K2NaAu3Sb2 (R-3m)

This crystal was derived from Rb3Au3Sb2 (R-3m) by replacing Rb by K, then replacing 33.3% of the K by Na in an ordered pattern.

We optimised the atoms and lattice with plane-wave PBE in VASP, keeping the symmetry. We then ran the hybrid HSE06@PBE (GPAW) and r2SCAN+D4 (VASP) on the result. For comparison we relaxed it with the machine-learned potential PET-MAD-S 1.6.

Computing times, on virtual CPUs of a shared server
Method | k-points | One run
PBE (VASP) | 7×7×7 | not given
r2SCAN+D4 (VASP) | 7×7×7 | not given
HSE06@PBE (GPAW) | 4×4×4 | 12 min on 4 CPUs
PET-MAD-S 1.6 | n/a | under 1 s on 1 CPU
One run is the wall time to compute the 8-atom cell from scratch, at fixed geometry with those k-points, plus any analysis of its bands, orbitals and charges, which differs between methods.

A machine-learned potential finds that this structure, once disturbed, distorts and gains at least 19 meV per atom.

The crystal is trigonal (R-3m). Its primitive cell in POSCAR format:
K2NaAu3Sb2
1.0
0 0 -6.218
0 -5.385 3.109
-7.2552 3.59 0
Na K Sb Au
1 2 2 3
Direct
0.5 0 0.5
0.9183 0.8366 0.7548
0.0817 0.1634 0.2452
0.2401 0.4801 0.7202
0.7599 0.5199 0.2798
0 0.5 0
0.5 0 0
0.5 0.5 0

Band gap (eV): PBE gives 0.87, HSE06@PBE gives 1.30, r2SCAN+D4 gives 1.16
Formation energy (eV/atom): PBE gives −0.395, PET-MAD-S 1.6 gives −0.456
Volume per atom (Å³): PBE gives 30.37, PET-MAD-S 1.6 gives 29.36
Harmonic-mean electron mass (m_e): PBE gives 0.275

In PBE the gap is direct; the valence edge is mainly Sb p and Au d.

At 0 K, local-orbital PBE in the program SIESTA finds no imaginary vibration at the zone centre, though PET-MAD-S 1.6 finds it unstable, with imaginary vibration at the zone centre (down to 56i cm⁻¹).